Crystal record: CuAg2Al3S6 (C2)

CuAg2Al3S6 was built from CuAlS2 (P-4m2) by replacing 66.7% of the Cu by Ag in an ordered pattern.

Method
Structure relaxed by r2SCAN in our DFT code. Also run on that structure: the hybrid HSE06 (VASP). Relaxed separately: PBEsol (our DFT code).

Computing times, on virtual CPUs of a shared AMD EPYC server
Method | k-points | One run
r2SCAN (our DFT code) | 5×5×4 | 1.8 min on 1 CPU
PBEsol (our DFT code) | 5×5×4 | 63 s on 1 CPU
r2SCAN+D3(BJ)-ATM (our DFT code) | 5×5×4 | 63 s on 1 CPU
TM (VASP) | 5×5×4 | not given
HSE06 (VASP) | 3×3×2 | not given
One run is the wall time to compute the 12-atom cell from scratch, at fixed geometry with those k-points, plus any analysis of its bands, orbitals and charges, which differs between methods.

The formation energy's elemental references include the S8 molecule.

Structure
data_CuAg2Al3S6
_symmetry_space_group_name_H-M 'C2'
_symmetry_Int_Tables_number 5
_cell_length_a 12.671
_cell_length_b 5.3
_cell_length_c 7.819
_cell_angle_alpha 90
_cell_angle_beta 112.59
_cell_angle_gamma 90
loop_
_atom_site_label
_atom_site_fract_x
_atom_site_fract_y
_atom_site_fract_z
Al1 0 0.333 0
Al2 0.3341 0.3352 0.6618
S1 0.1545 0.0765 0.093
S2 0.0128 0.5679 0.2532
S3 0.1683 0.1063 0.5664
Ag1 0.3346 0.3292 0.1756
Cu1 0 0.337 0.5

Properties
Property | Method and value
Band gap (eV) | r2SCAN gives 1.84, HSE06 gives 2.61, PBEsol gives 1.28
Formation energy (eV/atom) | r2SCAN gives −0.907, PBEsol gives −0.757
Volume per atom (Å³) | r2SCAN gives 20.20, PBEsol gives 19.75
Mean static permittivity | r2SCAN gives 7.7
Bulk modulus (GPa) | PBEsol gives 80
Harmonic-mean electron mass (m_e) | r2SCAN gives 0.246, PBEsol gives 0.209

In r2SCAN the gap is direct in this ordered cell; the valence edge is mainly S p and Cu d; the conduction edge is mainly S s and Al s.

Stability
At 0 K, r2SCAN finds no imaginary vibration at the zone centre. Its r2SCAN energy of mixing from CuAlS2 and AgAlS2 in the P-4m2 structure is +17 meV/atom.